Computed properties of WReN2 (P63/mmc)

WReN2 was modelled from WMoP2 (P63/mmc; itself made from MoN by substitution) by replacing P by N, then replacing Mo by Re.

How was it computed?
PBEsol: plane-wave DFT (ABINIT), gave the structure
PET-OMat-S: machine-learned potential, relaxed for itself
optB86b-vdW: plane-wave DFT (VASP), relaxed for itself

Computing times, on virtual CPUs of a shared server
Method | k-points | One run
PBEsol (ABINIT) | 16×16×4 | 4.7 min on 16 CPUs
optB86b-vdW (VASP) | 16×16×4 | not given
LAK (VASP) | 16×16×4 | not given
PET-OMat-S | n/a | under 1 s on 1 CPU
One run is the wall time to compute the 8-atom cell from scratch, at fixed geometry with those k-points, plus any analysis of its bands, orbitals and charges, which differs between methods.

The density of states is a broadened average over interpolated bands, and can be 20% or more from the value at the Fermi level itself.

Where are the atoms?
Hexagonal, P63/mmc (No. 194), with a = 2.827 Å, c = 11.420 Å
N 4f (1/3, 2/3, 0.1292)
Re 2a (0, 0, 0)
W 2b (0, 0, 1/4)

What does the calculation predict?
Formation energy (eV/atom): PBEsol gives −0.090, PET-OMat-S gives 0.043, optB86b-vdW gives −0.057
Volume per atom (Å³): PBEsol gives 9.88, PET-OMat-S gives 10.21, optB86b-vdW gives 10.12
Bulk modulus (GPa): PET-OMat-S gives 362
Density of states at E_F (states/eV per atom): PBEsol gives 0.52, optB86b-vdW gives 0.55

It has no band gap in PBEsol, and the states at the Fermi level are mainly Re d and W d.

What is known of its stability?
At 0 K, PET-OMat-S finds no imaginary vibration in a supercell of 32 atoms.